Monoclinic MgCaCl2Br2 from first principles

This crystal was built from MgCdCl2Br2 (Cm; itself made from CdCl2 by substitution) by replacing Cd by Ca.

How was it computed?
VASP relaxed the cell in PBE+D3(BJ), with PBE PAW potentials (Mg, Cl, Ca_sv, Br), a 450 eV cutoff, Gaussian smearing of 0.02 eV. That geometry also served for the hybrid HSE06@PBE (GPAW). A copy was also relaxed with the machine-learned potential PET-OMat-S+D3(BJ).

Computing times, on virtual CPUs of a shared server
Method | k-points | One run
PBE+D3(BJ) (VASP) | 7×7×4 | not given
HSE06@PBE (GPAW) | 4×4×2 | 2.5 min on 2 CPUs
PET-OMat-S+D3(BJ) | n/a | under 1 s on 1 CPU
One run is the wall time to compute the 6-atom cell from scratch, at fixed geometry with those k-points, plus any analysis of its bands, orbitals and charges, which differs between methods.

The formation energy's elemental references include the Br2 molecule.

Where are the atoms?
Monoclinic, Cm (No. 8), with a = 12.383 Å, b = 3.918 Å, c = 6.848 Å, β = 102.7°
Mg 2a (0.9980, 0, 0.005)
Cl 2a (0.1159, 0, 0.354), 2a (0.3885, 0, 0.105)
Br 2a (0.6262, 0, 0.903), 2a (0.8689, 0, 0.637)
Ca 2a (0.5025, 0, 0.496)

What is known of its stability?
At 0 K, PET-OMat-S+D3(BJ) finds no imaginary vibration in a supercell of 48 atoms.

What does the calculation predict?
Property | Method and value
Band gap (eV) | PBE+D3(BJ) gives 4.48, HSE06@PBE gives 5.78
Formation energy (eV/atom) | PBE+D3(BJ) gives −2.117, PET-OMat-S+D3(BJ) gives −2.221
Volume per atom (Å³) | PBE+D3(BJ) gives 27.01, PET-OMat-S+D3(BJ) gives 27.06
Bulk modulus (GPa) | PET-OMat-S+D3(BJ) gives 18

In PBE+D3(BJ) the gap is direct; the valence edge is mainly Br p and Cl p. Local-orbital LDA in the program SIESTA disagrees on the volume per atom, giving 25.10 Å³.